Relaxed structures from a DFT study of interstitial B in AlN (P63mc)

They can include metastable forms and reference structures, such as a clean host or a free molecule. Learned potentials proposed many of the starting structures, and made any amorphous part.

A periodic cell (Al78BN78, charge -1, atomic moments summing to 0.9 μB), relaxed in r2SCAN:
157
Lattice="10.8748 2.6908 4.9791 6.2141 5.3816 -9.9581 -1.5535 8.0724 9.9581" pbc="T T T"
Al 7.83 6.283 -7.424
N 4.667 6.285 -5.633
N 10.87 6.267 -5.556
N 7.79 6.268 -5.537
Al 4.66 4.501 -5.012
Al 6.213 7.175 -5.013
Al 9.33 7.184 -4.968
Al 12.436 7.175 -4.987
N 4.666 4.495 -3.103
N 7.771 4.483 -3.079
N 15.52 7.137 -3.068
N 6.214 7.178 -3.101
N 9.325 7.186 -3.073
N 12.429 7.174 -3.078
N 7.761 9.88 -3.058
N 13.939 9.867 -3.066
N 10.843 9.881 -3.045
Al 15.577 8.992 -2.622
Al 3.121 3.596 -2.49
Al 6.211 3.59 -2.503
Al 4.668 6.282 -2.501
Al 7.767 6.286 -2.51
Al 10.877 6.28 -2.499
Al 13.968 6.26 -2.485
Al 6.211 8.966 -2.493
Al 9.306 8.973 -2.467
Al 12.405 8.964 -2.481
N 1.69 0.929 -0.576
N 3.15 3.609 -0.584
N 6.227 3.586 -0.609
N 4.683 6.279 -0.597
N 7.776 6.295 -0.617
N 10.874 6.285 -0.602
N 13.975 6.277 -0.588
N 6.223 8.967 -0.592
N 9.317 8.972 -0.573
N 12.421 8.966 -0.583
N 4.658 11.632 -0.6
N 7.759 11.673 -0.568
N 10.875 11.663 -0.574
N 13.979 11.664 -0.591
Al 3.202 1.817 0.019
Al 1.618 4.541 0.013
Al 4.698 4.494 0.014
Al 7.768 4.501 -0.04
Al 10.882 4.491 -0.019
Al 3.136 7.172 0.004
Al 6.228 7.179 -0.003
Al 9.325 7.175 0.004
Al 12.426 7.174 0.004
Al 4.668 9.851 -0.003
Al 7.765 9.875 0.008
Al 10.875 9.867 0.008
Al 13.994 9.86 -0.03
Al 6.186 12.595 0.006
Al 9.324 12.565 0.012
Al 12.431 12.561 0.012
N 7.75 4.529 1.825
N 3.158 1.808 1.919
N 1.586 4.513 1.913
N 4.681 4.492 1.908
N 10.888 4.49 1.862
N 3.12 7.181 1.905
N 6.214 7.186 1.895
N 9.332 7.17 1.906
N 12.438 7.175 1.899
N 4.666 9.869 1.899
N 7.774 9.868 1.907
N 10.878 9.862 1.905
N 13.991 9.863 1.879
N 15.535 12.549 1.902
N 6.219 12.569 1.91
N 9.329 12.563 1.911
N 12.431 12.555 1.905
N 0.119 1.857 2.005
Al 9.287 3.565 2.376
Al 3.129 3.601 2.508
Al 6.251 3.598 2.54
Al 1.568 6.294 2.504
Al 4.669 6.28 2.499
Al 7.768 6.279 2.476
Al 10.888 6.266 2.507
Al 3.117 8.97 2.5
Al 6.217 8.973 2.489
Al 9.327 8.96 2.496
Al 12.44 8.97 2.482
Al 4.664 11.664 2.49
Al 7.773 11.663 2.492
Al 10.88 11.656 2.498
Al 13.981 11.654 2.487
Al 9.36 14.358 2.51
Al 12.461 14.363 2.538
N 8.429 3.074 4.006
N -0.011 3.61 4.417
N 3.05 3.596 4.404
N 6.024 3.61 4.43
N 1.55 6.294 4.404
N 4.633 6.301 4.401
N 7.731 6.282 4.373
N 10.967 6.369 4.399
N 9.314 8.931 4.394
N 3.106 8.981 4.397
N 6.209 8.975 4.387
N 12.459 8.998 4.382
N 7.77 11.649 4.392
N 10.849 11.602 4.394
N 13.996 11.637 4.39
N 4.665 11.663 4.387
N 12.361 14.175 4.426
B 9.556 3.726 4.547
Al 1.528 4.501 5.004
Al 4.561 4.516 5.017
Al 7.608 4.497 4.998
Al 9.332 7.116 4.977
Al 3.094 7.197 4.997
Al 6.197 7.186 4.978
Al 10.868 9.825 4.977
Al 1.551 9.872 4.986
Al 4.661 9.874 4.977
Al 7.773 9.852 4.974
Al 6.221 12.548 4.983
Al 9.325 12.545 4.979
Al 12.406 12.452 5.005
Al 13.921 15.106 4.997
Al 11.126 4.623 5.094
N 0.003 7.186 6.894
N 3.104 7.186 6.897
N 6.21 7.176 6.878
N 9.328 7.157 6.88
N 1.564 9.874 6.882
N 4.666 9.87 6.871
N 7.773 9.86 6.874
N 10.88 9.852 6.877
N 12.426 12.523 6.902
N 9.325 12.552 6.88
Al 1.55 6.292 7.493
Al 4.657 6.289 7.488
Al 7.765 6.275 7.47
Al 10.905 6.322 7.509
Al 0 8.987 7.49
Al 3.116 8.98 7.479
Al 6.214 8.968 7.461
Al 9.328 8.955 7.454
Al 10.871 11.643 7.474
Al 7.771 11.656 7.459
N 9.339 8.964 9.346
N 3.167 8.975 9.378
N 6.227 8.964 9.352
N 7.775 11.659 9.354
N 10.878 11.658 9.366
Al 7.784 9.851 9.923
Al 9.311 7.182 9.965
Al 4.704 9.877 9.978
Al 10.87 9.874 9.971
N 7.801 9.821 11.788
N 4.698 9.877 11.882
Al 9.326 8.966 12.441

A periodic cell (Al78BN78, charge -3), relaxed in r2SCAN:
157
Lattice="10.8748 2.6908 4.9791 6.2141 5.3816 -9.9581 -1.5535 8.0724 9.9581" pbc="T T T"
Al 7.906 6.171 -7.347
N 4.64 6.262 -5.573
N 10.956 6.237 -5.497
N 7.87 6.215 -5.435
Al 6.249 7.194 -5.178
Al 4.666 4.492 -4.979
Al 9.384 7.165 -4.964
Al 12.476 7.171 -4.956
N 4.652 4.465 -3.075
N 15.528 7.144 -3.077
N 6.209 7.172 -3.147
N 9.342 7.183 -3.056
N 12.441 7.177 -3.061
N 7.786 9.879 -3.061
N 10.876 9.874 -3.075
N 13.947 9.862 -3.091
N 7.756 4.453 -3.044
Al 7.752 6.283 -2.552
Al 6.193 3.573 -2.465
Al 4.676 6.271 -2.513
Al 10.883 6.285 -2.491
Al 13.997 6.284 -2.483
Al 6.222 8.953 -2.536
Al 9.328 8.978 -2.492
Al 12.431 8.977 -2.487
Al 15.593 9.006 -2.547
Al 3.088 3.568 -2.45
N 3.092 3.576 -0.577
N 6.192 3.57 -0.573
N 4.657 6.259 -0.597
N 7.751 6.27 -0.634
N 10.878 6.277 -0.598
N 13.988 6.274 -0.593
N 6.219 8.95 -0.608
N 9.332 8.968 -0.597
N 12.427 8.971 -0.591
N 4.663 11.627 -0.579
N 7.785 11.629 -0.578
N 10.879 11.652 -0.569
N 13.991 11.661 -0.582
Al 4.616 4.457 0.013
Al 7.741 4.484 -0.02
Al 10.869 4.484 -0.016
Al 3.085 7.124 0.013
Al 6.203 7.159 -0.014
Al 9.302 7.169 -0.049
Al 12.44 7.176 -0.01
Al 4.667 9.843 0.001
Al 7.772 9.846 -0.004
Al 10.881 9.854 0.015
Al 13.994 9.855 0.003
Al 6.221 12.529 0.01
Al 12.433 12.548 0.011
Al 9.312 12.566 0.027
Al 2.847 1.826 0.195
Al 1.448 4.264 0.179
N 1.23 2.564 1.067
N 9.283 7.168 1.827
N 4.633 4.462 1.915
N 7.744 4.483 1.872
N 10.866 4.468 1.857
N 3.138 7.236 1.911
N 6.198 7.163 1.893
N 12.432 7.153 1.868
N 7.787 9.819 1.9
N 10.895 9.822 1.914
N 13.971 9.843 1.912
N 4.684 9.881 1.903
N 6.305 12.466 1.91
N 9.38 12.494 1.933
N 12.447 12.534 1.915
N 15.519 12.555 1.929
B 0.153 1.827 1.959
N 3.292 1.678 2.083
N 1.588 4.716 2.088
Al 9.305 3.579 2.448
Al 10.845 6.282 2.416
Al 3.014 3.529 2.487
Al 6.196 3.573 2.49
Al 4.639 6.26 2.494
Al 7.757 6.27 2.476
Al 9.333 8.929 2.49
Al 12.436 8.909 2.544
Al 3.136 9.006 2.496
Al 6.217 8.957 2.492
Al 7.823 11.601 2.508
Al 10.914 11.607 2.513
Al 13.99 11.63 2.51
Al 4.689 11.696 2.487
Al 12.472 14.334 2.506
Al 1.577 6.424 2.565
Al 9.447 14.278 2.562
N 10.737 6.326 4.223
N 9.275 3.556 4.305
N 3.11 3.58 4.424
N 6.213 3.578 4.392
N 4.651 6.282 4.403
N 7.735 6.276 4.376
N 12.417 8.895 4.434
N 3.12 8.99 4.394
N 6.209 8.965 4.401
N 9.31 8.973 4.388
N 7.794 11.632 4.413
N 10.9 11.627 4.412
N 13.985 11.626 4.406
N 4.676 11.66 4.401
N 12.461 14.329 4.401
N 0.009 3.694 4.49
N 1.575 6.361 4.456
Al 10.88 4.484 4.883
Al 1.579 4.534 4.986
Al 4.66 4.478 4.977
Al 7.784 4.478 4.974
Al 3.125 7.211 5.023
Al 6.208 7.166 4.992
Al 9.3 7.167 4.964
Al 7.772 9.848 4.993
Al 10.893 9.82 5
Al 1.561 9.874 4.986
Al 4.661 9.874 4.999
Al 6.239 12.52 5.025
Al 9.347 12.524 5.009
Al 12.446 12.54 4.994
Al 14.011 15.262 4.991
N -0.002 7.14 6.855
N 3.121 7.191 6.917
N 6.225 7.17 6.893
N 9.313 7.246 6.864
N 1.551 9.86 6.864
N 4.646 9.854 6.902
N 7.748 9.873 6.891
N 10.861 9.917 6.902
N 9.312 12.556 6.905
N 12.431 12.56 6.893
Al 0 8.937 7.427
Al 1.559 6.281 7.484
Al 4.671 6.279 7.491
Al 7.817 6.265 7.464
Al 10.912 6.396 7.535
Al 3.074 8.98 7.545
Al 6.204 8.96 7.485
Al 9.317 8.998 7.473
Al 7.758 11.656 7.485
Al 10.873 11.685 7.482
N -0.016 8.828 9.241
N 3.049 8.974 9.43
N 6.195 8.962 9.381
N 9.307 8.988 9.368
N 7.754 11.657 9.373
N 10.876 11.671 9.373
Al 9.316 7.197 9.991
Al 4.612 9.847 9.986
Al 7.753 9.862 9.957
Al 10.865 9.872 9.967
N 7.786 9.848 11.842
N 4.725 9.845 11.881
Al 9.331 8.964 12.466

A periodic cell (Al78BN78, charge -2, atomic moments summing to 0.5 μB), relaxed in r2SCAN:
157
Lattice="10.8748 2.6908 4.9791 6.2141 5.3816 -9.9581 -1.5535 8.0724 9.9581" pbc="T T T"
Al 7.824 6.279 -7.432
N 4.663 6.275 -5.646
N 10.928 6.29 -5.552
N 7.802 6.264 -5.541
Al 4.656 4.493 -5.027
Al 6.213 7.164 -5.028
Al 9.362 7.182 -4.983
Al 12.615 7.27 -5.046
N 4.662 4.485 -3.113
N 7.77 4.476 -3.088
N 6.211 7.169 -3.111
N 9.325 7.183 -3.085
N 12.458 7.184 -3.106
N 7.748 9.874 -3.058
N 15.527 7.106 -3.049
N 10.823 9.885 -3.037
N 13.923 9.873 -3.049
Al 15.569 8.978 -2.667
Al 3.114 3.586 -2.499
Al 6.209 3.585 -2.506
Al 13.967 6.243 -2.496
Al 4.665 6.27 -2.509
Al 7.769 6.279 -2.519
Al 10.899 6.292 -2.544
Al 6.201 8.956 -2.494
Al 9.295 8.966 -2.468
Al 12.395 8.96 -2.489
N 1.638 0.915 -0.577
N 3.138 3.589 -0.594
N 6.226 3.575 -0.613
N 4.685 6.254 -0.606
N 7.777 6.275 -0.622
N 10.875 6.293 -0.644
N 13.967 6.267 -0.592
N 6.222 8.944 -0.593
N 9.307 8.963 -0.574
N 12.413 8.96 -0.587
N 4.664 11.598 -0.585
N 7.752 11.663 -0.566
N 10.865 11.659 -0.571
N 13.97 11.661 -0.588
Al 10.893 4.497 -0.068
Al 3.161 1.799 0.017
Al 1.59 4.49 0.007
Al 4.689 4.471 0.009
Al 7.774 4.482 -0.026
Al 3.134 7.127 0.003
Al 6.23 7.155 -0.004
Al 9.326 7.16 -0.007
Al 12.419 7.167 -0.005
Al 4.664 9.82 0
Al 13.99 9.85 -0.042
Al 7.757 9.863 0.007
Al 10.868 9.859 0.003
Al 6.174 12.582 0.008
Al 9.314 12.561 0.017
Al 12.423 12.557 0.015
N 7.768 4.5 1.839
N 10.944 4.517 1.776
N 3.156 1.795 1.918
N 1.575 4.497 1.908
N 4.676 4.48 1.895
N 3.115 7.161 1.904
N 6.217 7.163 1.897
N 9.329 7.157 1.897
N 12.433 7.171 1.893
N 4.667 9.844 1.903
N 7.771 9.858 1.907
N 10.873 9.852 1.899
N 13.988 9.85 1.871
N 12.43 12.543 1.897
N 15.526 12.546 1.908
N 6.22 12.557 1.912
N 9.328 12.554 1.914
N 0.111 1.843 2.001
Al 9.367 3.602 2.417
Al 3.126 3.591 2.503
Al 7.776 6.25 2.489
Al 10.884 6.243 2.496
Al 1.561 6.275 2.5
Al 4.667 6.261 2.5
Al 9.324 8.944 2.49
Al 3.117 8.95 2.504
Al 6.219 8.953 2.489
Al 12.435 8.959 2.476
Al 4.669 11.645 2.493
Al 10.883 11.648 2.497
Al 13.974 11.641 2.488
Al 7.774 11.655 2.495
Al 9.367 14.357 2.521
Al 6.264 3.59 2.557
Al 12.468 14.367 2.556
N 8.171 2.915 4.206
N -0.03 3.603 4.413
N 3.021 3.596 4.399
B 9.43 3.641 4.417
N 5.941 3.693 4.409
N 1.536 6.285 4.403
N 4.606 6.323 4.402
N 7.713 6.288 4.384
N 10.933 6.314 4.395
N 9.306 8.913 4.387
N 3.1 8.98 4.398
N 6.205 8.974 4.386
N 12.449 8.958 4.379
N 7.782 11.649 4.393
N 10.844 11.563 4.39
N 14.008 11.582 4.39
N 4.669 11.655 4.389
N 12.4 14.049 4.406
Al 1.505 4.491 5.002
Al 4.508 4.544 5.026
Al 7.579 4.497 5.02
Al 9.318 7.099 4.975
Al 3.073 7.202 4.999
Al 6.182 7.185 4.981
Al 7.774 9.848 4.968
Al 10.86 9.793 4.97
Al 1.54 9.865 4.982
Al 4.657 9.869 4.979
Al 12.413 12.378 5.011
Al 6.228 12.545 4.975
Al 9.35 12.562 4.966
Al 13.914 15.066 5.021
Al 10.981 4.528 5.067
N 9.318 7.149 6.88
N -0.007 7.18 6.893
N 3.091 7.181 6.898
N 6.199 7.175 6.882
N 10.873 9.831 6.869
N 1.565 9.864 6.879
N 4.661 9.864 6.872
N 7.77 9.853 6.868
N 9.332 12.549 6.868
N 12.428 12.494 6.903
Al 7.774 11.654 7.446
Al 1.537 6.287 7.495
Al 4.646 6.288 7.494
Al 7.755 6.271 7.476
Al 10.896 6.302 7.5
Al 9.319 8.944 7.456
Al -0.015 8.986 7.48
Al 3.108 8.975 7.481
Al 6.21 8.967 7.464
Al 10.871 11.624 7.459
N 9.324 8.96 9.349
N 10.882 11.64 9.342
N 7.776 11.653 9.335
N 3.146 8.969 9.378
N 6.22 8.962 9.354
Al 7.774 9.857 9.94
Al 9.298 7.178 9.97
Al 4.691 9.868 9.983
Al 10.858 9.868 9.971
N 7.792 9.838 11.804
N 4.693 9.867 11.878
Al 9.31 8.971 12.457

A periodic cell (Al78BN78, atomic moments summing to 0.5 μB), relaxed in r2SCAN:
157
Lattice="10.8748 2.6908 4.9791 6.2141 5.3816 -9.9581 -1.5535 8.0724 9.9581" pbc="T T T"
Al 7.763 6.277 -7.478
N 4.662 6.282 -5.571
N 7.758 6.278 -5.582
N 10.858 6.29 -5.59
Al 4.658 4.49 -4.978
Al 7.76 4.49 -4.978
Al 6.211 7.177 -4.982
Al 9.309 7.176 -5.006
Al 12.429 7.158 -5.015
N 4.666 4.484 -3.074
N 7.759 4.489 -3.077
N 12.431 7.145 -3.131
N 6.232 7.181 -3.083
N 9.32 7.158 -3.119
N 15.536 7.184 -3.086
N 7.74 9.884 -3.125
N 10.874 9.867 -3.081
N 14.01 9.88 -3.133
Al 12.48 8.941 -2.61
Al 9.273 8.951 -2.592
Al 3.126 3.561 -2.487
Al 6.215 3.584 -2.486
Al 4.697 6.278 -2.484
Al 7.775 6.281 -2.49
Al 10.875 6.295 -2.486
Al 13.984 6.289 -2.48
Al 6.206 8.978 -2.502
Al 15.538 8.975 -2.494
N 12.503 8.929 -0.762
N 9.268 8.941 -0.723
N 10.875 11.724 -0.723
N 1.555 0.896 -0.6
N 3.117 3.576 -0.587
N 6.215 3.588 -0.587
N 4.681 6.281 -0.585
N 7.778 6.282 -0.587
N 10.877 6.303 -0.585
N 13.982 6.283 -0.584
N 6.215 8.977 -0.598
N 4.667 11.665 -0.6
N 7.773 11.659 -0.604
N 13.963 11.653 -0.586
Al 10.887 9.862 -0.475
Al 3.109 1.786 -0.008
Al 1.564 4.463 0.029
Al 4.663 4.486 0.001
Al 7.767 4.489 -0.001
Al 10.88 4.499 -0.012
Al 3.137 7.183 0.03
Al 6.226 7.184 -0.004
Al 9.326 7.205 -0.011
Al 12.434 7.205 -0.01
Al 4.664 9.874 -0.01
Al 7.785 9.865 -0.02
Al 13.963 9.853 -0.013
Al 9.334 12.544 -0.02
Al 12.405 12.544 -0.009
Al 6.221 12.556 -0.009
B 11.032 9.781 1.478
N 0.002 1.789 1.89
N 3.095 1.805 1.891
N 1.55 4.475 1.918
N 4.661 4.487 1.902
N 7.767 4.486 1.896
N 10.873 4.5 1.891
N 12.453 7.145 1.906
N 3.123 7.187 1.918
N 6.216 7.184 1.899
N 9.32 7.212 1.905
N 4.651 9.88 1.889
N 7.739 9.87 1.892
N 14.027 9.865 1.905
N 12.398 12.546 1.907
N 6.216 12.556 1.894
N 9.306 12.581 1.89
N 15.52 12.559 1.892
Al 1.538 6.293 2.446
Al 3.105 3.593 2.49
Al 6.215 3.589 2.485
Al 9.328 3.59 2.472
Al 4.665 6.28 2.492
Al 7.766 6.275 2.477
Al 10.877 6.29 2.494
Al 3.111 8.98 2.498
Al 6.182 8.981 2.485
Al 4.658 11.669 2.487
Al 7.766 11.663 2.497
Al 13.975 11.658 2.494
Al 9.301 14.376 2.476
Al 12.439 14.363 2.477
Al 12.574 8.889 2.578
Al 9.134 8.92 2.661
Al 10.826 11.851 2.661
N 10.714 9.961 2.773
N -0.012 3.584 4.388
N 3.099 3.597 4.39
N 6.212 3.584 4.385
N 9.334 3.59 4.368
N 1.538 6.291 4.351
N 4.66 6.282 4.391
N 7.765 6.27 4.367
N 10.873 6.285 4.396
N 3.101 8.98 4.387
N 6.189 8.984 4.382
N 4.657 11.665 4.388
N 7.766 11.663 4.4
N 13.98 11.665 4.395
N 12.449 14.365 4.373
N 9.208 8.911 4.53
N 12.503 8.932 4.456
N 10.873 11.792 4.529
Al 10.859 9.879 4.837
Al 1.532 4.504 4.943
Al 7.779 4.483 4.941
Al 3.088 7.183 4.942
Al 4.659 4.487 4.962
Al 10.88 4.485 4.971
Al 9.305 7.135 5.03
Al 6.224 7.186 4.951
Al 1.542 9.868 4.967
Al 4.644 9.872 4.982
Al 7.715 9.88 5.04
Al 9.286 12.597 5.038
Al 12.459 12.596 5.031
Al 13.993 15.26 4.97
N 3.084 7.186 6.832
N 6.234 7.193 6.84
N 10.868 9.873 6.818
N -0.006 7.182 6.866
N 9.318 7.155 6.913
N 1.555 9.857 6.869
N 4.656 9.865 6.882
N 7.742 9.885 6.921
N 9.296 12.574 6.918
N 12.446 12.573 6.912
Al 1.547 6.284 7.448
Al 4.658 6.329 7.365
Al 9.325 8.976 7.434
Al 10.871 11.657 7.434
Al 7.758 6.272 7.47
Al 10.872 6.266 7.476
Al -0.004 8.974 7.457
Al 3.102 8.964 7.46
Al 6.205 8.968 7.484
Al 7.754 11.673 7.494
N 9.32 8.97 9.347
N 10.868 11.663 9.349
N 3.106 8.965 9.363
N 6.211 8.964 9.38
N 7.766 11.668 9.384
Al 9.308 7.178 9.945
Al 7.772 9.865 9.944
Al 10.866 9.872 9.941
Al 4.657 9.865 9.953
N 7.771 9.868 11.843
N 4.659 9.868 11.856
Al 9.321 8.972 12.436

A periodic cell (Al78BN78, charge +2, atomic moments summing to 0.5 μB), relaxed in r2SCAN:
157
Lattice="10.8748 2.6908 4.9791 6.2141 5.3816 -9.9581 -1.5535 8.0724 9.9581" pbc="T T T"
Al 7.763 6.289 -7.408
N 10.855 6.285 -5.568
N 4.661 6.286 -5.529
N 7.76 6.286 -5.533
Al 9.314 7.185 -4.956
Al 12.396 7.173 -4.97
Al 4.653 4.489 -4.944
Al 7.763 4.491 -4.945
Al 6.212 7.191 -4.944
N 4.65 4.489 -3.051
N 7.759 4.494 -3.055
N 6.208 7.193 -3.051
N 9.318 7.182 -3.066
N 12.432 7.18 -3.075
N 7.78 9.87 -3.072
N 10.889 9.866 -3.082
N 14.011 9.859 -3.094
N 15.52 7.178 -3.013
Al 3.092 3.592 -2.488
Al 6.207 3.59 -2.475
Al 4.656 6.289 -2.473
Al 7.763 6.291 -2.473
Al 10.87 6.291 -2.486
Al 6.217 8.992 -2.489
Al 9.332 8.975 -2.485
Al 12.435 8.973 -2.484
Al 13.951 6.27 -2.435
Al 15.532 8.98 -2.427
N 1.344 0.789 -0.602
N 3.073 3.575 -0.583
N 6.199 3.591 -0.575
N 4.651 6.292 -0.575
N 7.759 6.294 -0.574
N 10.876 6.303 -0.596
N 13.975 6.279 -0.554
N 6.204 9.016 -0.582
N 9.33 8.974 -0.586
N 12.439 8.98 -0.587
N 7.794 11.65 -0.592
N 10.882 11.661 -0.593
N 13.988 11.664 -0.584
N 4.655 11.906 -0.601
Al 3.106 1.805 0.006
Al 4.649 4.491 0.003
Al 7.757 4.494 -0.003
Al 10.872 4.509 -0.045
Al 3.109 7.205 0.005
Al 6.206 7.193 0.005
Al 9.321 7.183 0.003
Al 12.424 7.191 0.014
Al 4.658 9.873 0.01
Al 7.791 9.855 0.011
Al 10.883 9.871 0.006
Al 13.979 9.878 0.026
Al 9.347 12.549 0.009
Al 6.351 12.485 0.139
N 10.869 4.537 1.847
N 3.071 1.787 1.884
N 1.552 4.494 1.904
N 4.656 4.486 1.901
N 7.776 4.483 1.912
N 3.114 7.197 1.899
N 6.213 7.188 1.904
N 9.315 7.191 1.903
N 12.425 7.196 1.912
N 4.659 9.905 1.889
N 7.763 9.88 1.908
N 10.871 9.873 1.906
N 13.983 9.889 1.921
N 9.312 12.56 1.907
N 12.418 12.562 1.902
N 15.534 12.593 1.922
N -0.003 1.819 1.964
N 6.22 12.559 1.965
Al 9.353 3.576 2.374
Al 3.103 3.595 2.495
Al 6.213 3.587 2.48
Al 1.563 6.292 2.485
Al 4.66 6.285 2.489
Al 7.771 6.285 2.481
Al 10.87 6.307 2.473
Al 3.104 8.983 2.498
Al 6.214 8.978 2.497
Al 9.318 8.98 2.493
Al 12.428 8.99 2.496
Al 7.788 11.652 2.543
Al 10.87 11.663 2.492
Al 13.978 11.685 2.489
Al 9.304 14.352 2.492
Al 12.403 14.351 2.468
Al 4.656 11.665 2.552
N 9.519 3.481 4.375
N 0.003 3.604 4.424
N 3.12 3.587 4.39
N 6.25 3.579 4.386
N 1.574 6.277 4.377
N 4.673 6.276 4.386
N 7.797 6.261 4.387
N 10.873 6.326 4.387
N 3.109 8.977 4.395
N 6.211 8.969 4.395
N 9.313 8.988 4.394
N 12.43 9.002 4.396
N 4.656 11.664 4.427
N 7.764 11.666 4.423
N 10.862 11.667 4.393
N 13.983 11.714 4.394
N 12.393 14.343 4.384
Al 1.57 4.493 4.989
Al 4.674 4.487 4.978
Al 7.761 4.495 4.984
Al 3.12 7.176 4.975
Al 6.221 7.17 4.978
Al 9.313 7.213 4.989
Al 12.43 7.22 4.989
Al 1.553 9.864 4.99
Al 4.659 9.864 5.001
Al 7.759 9.871 4.997
Al 10.867 9.879 4.989
Al 9.315 12.567 4.998
Al 12.4 12.551 4.993
Al 10.869 4.658 5.117
Al 13.835 15.178 5.118
N 0.037 7.161 6.825
N 3.118 7.177 6.877
N 6.226 7.171 6.874
N 9.326 7.183 6.885
N 1.531 9.859 6.902
N 4.647 9.867 6.895
N 7.759 9.869 6.892
N 10.875 9.873 6.887
N 9.319 12.567 6.893
N 12.426 12.569 6.888
Al -0.046 8.953 7.357
Al 1.572 6.278 7.451
Al 4.671 6.278 7.464
Al 7.775 6.285 7.475
Al 10.877 6.322 7.521
Al 3.096 8.964 7.467
Al 6.204 8.965 7.465
Al 9.318 8.98 7.469
Al 7.761 11.667 7.471
Al 10.871 11.665 7.47
N 3.062 8.96 9.372
N 6.185 8.964 9.359
N 9.318 8.975 9.367
N 7.758 11.67 9.37
N 10.876 11.666 9.368
Al 7.743 9.864 9.909
Al 10.892 9.861 9.913
Al 6.215 7.175 9.958
Al 9.318 7.188 9.968
Al 4.64 9.867 9.954
N 7.721 9.856 11.802
N 4.636 9.867 11.855
Al 9.316 9.03 12.335
B 9.317 10.773 13.976

A periodic cell (Al32BN32, charge +1), relaxed in r2SCAN:
65
Lattice="7.7677 2.6908 -4.9791 -1.5535 8.0724 -4.9791 7.7677 2.6908 4.9791" pbc="T T T"
N 4.701 9.882 -8.084
Al 3.126 8.993 -7.492
N 7.799 9.886 -7.408
Al 6.082 8.905 -7.328
N 4.691 6.291 -5.604
N 7.795 6.301 -5.601
N 3.117 8.98 -5.596
N 10.901 11.681 -5.601
N 6.189 8.967 -5.464
N 9.399 8.962 -5.462
Al 7.81 4.496 -5.028
Al 6.235 7.147 -4.99
Al 9.359 7.141 -4.988
Al 3.124 7.18 -5.031
Al 4.629 9.911 -4.988
Al 7.792 9.889 -5.018
Al 10.955 9.907 -4.988
Al 12.472 12.571 -5.028
B 0.031 7.195 -3.728
N 1.591 4.518 -3.104
N 4.693 4.504 -3.112
N 7.807 4.499 -3.105
N 10.881 4.491 -3.108
N 9.354 7.144 -3.118
N 3.13 7.183 -3.104
N 6.24 7.155 -3.123
N 12.454 7.198 -3.114
N 4.631 9.913 -3.119
N 10.951 9.91 -3.118
N 14.013 9.915 -3.108
N 7.792 9.89 -3.032
Al 9.428 8.945 -2.646
Al 6.157 8.953 -2.648
Al 0.026 3.626 -2.514
Al 3.156 3.603 -2.516
Al 6.242 3.61 -2.527
Al 4.704 6.285 -2.515
Al 7.79 6.308 -2.513
Al 10.921 6.299 -2.519
Al 3.119 8.985 -2.514
Al 12.467 8.976 -2.519
Al 9.343 3.791 -2.349
Al 1.744 6.206 -2.348
N 1.576 1.003 -0.77
N 9.424 8.948 -0.767
N 6.166 8.954 -0.771
Al 7.795 9.889 -0.726
N 3.147 3.599 -0.621
N 6.239 3.612 -0.633
N 4.703 6.295 -0.621
N 7.797 6.322 -0.617
N 10.912 6.302 -0.625
N 14.015 6.297 -0.605
N 9.342 3.667 -0.486
Al 3.111 1.799 -0.05
Al 9.359 7.216 -0.051
Al 4.687 4.508 -0.034
Al 7.746 4.546 -0.009
Al 10.942 4.537 -0.012
Al 6.245 7.227 -0.05
Al 12.46 7.195 -0.031
N 7.746 4.544 1.86
N 10.938 4.529 1.855
Al 9.341 3.702 2.331
Al 6.231 3.617 2.476
